Crystal record: AlPb2NbO6 (I4mm)

This crystal was derived from ScPb2NbO6 (Pmm2; itself made from PbTiO3 by substitution) by replacing Sc by Al, then rearranging the Al and Nb atoms into a pattern of space group Amm2.

Method
Quantum ESPRESSO relaxed the cell in PBE, with GBRV 1.5 ultrasoft PBE pseudopotentials, cutoffs of 40 Ry for the orbitals and 320 Ry for the density, and Gaussian smearing of 0.02 eV. That geometry also served for the hybrid HSE06 (our DFT code). A copy was also relaxed with the machine-learned potential SevenNet-0+D3(BJ).

Computing times, on virtual CPUs of a shared Intel Xeon (Granite Rapids) server
Method | k-points | One run
PBE (Quantum ESPRESSO) | 4×4×3 | not given
r2SCAN (our DFT code) | 4×4×3 | 72 s on 1 CPU
HSE06 (our DFT code) | 2×2×2 | 2.4 min on 1 CPU
SevenNet-0+D3(BJ) | n/a | under 1 s on 1 CPU
One run is the wall time to compute the 20-atom cell from scratch, at fixed geometry with those k-points, plus any analysis of its bands, orbitals and charges, which differs between methods.

The relaxed crystal lies within 0.1 Å of the higher symmetry Fm-3m. In a test of crystals so near a higher symmetry, about one in twenty had stopped over 1 meV per atom short of its minimum. Spin-orbit coupling is left out of the properties listed below, though the crystal holds Pb.

Structure
data_AlPb2NbO6
_symmetry_space_group_name_H-M 'I4mm'
_symmetry_Int_Tables_number 107
_cell_length_a 5.596
_cell_length_b 5.596
_cell_length_c 7.919
_cell_angle_alpha 90
_cell_angle_beta 90
_cell_angle_gamma 90
loop_
_atom_site_label
_atom_site_fract_x
_atom_site_fract_y
_atom_site_fract_z
O1 0.2463 0.2463 0.0159
O2 0 0 0.2641
O3 0 0 0.7712
Al1 0 0 0.02
Nb1 0 0 0.5196
Pb1 0 0.5 0.2758

Nb has 6 O at 1.99 to 2.02 Å; Al has 6 O at 1.93 to 1.97 Å.

Properties
Band gap (eV): PBE gives 2.62, HSE06 gives 3.65
Formation energy (eV/atom): PBE gives −2.131, SevenNet-0+D3(BJ) gives −2.190
Volume per atom (Å³): PBE gives 12.40, SevenNet-0+D3(BJ) gives 12.30
Harmonic-mean electron mass (m_e): PBE gives 0.615

In PBE the valence edge is mainly O p and Pb s; the conduction edge is mainly Nb d and Pb p.

Stability
At 0 K, PBE in our DFT code finds no imaginary vibration at the zone centre, though SevenNet-0+D3(BJ) finds it unstable, with imaginary vibration at the zone centre (down to 37i cm⁻¹).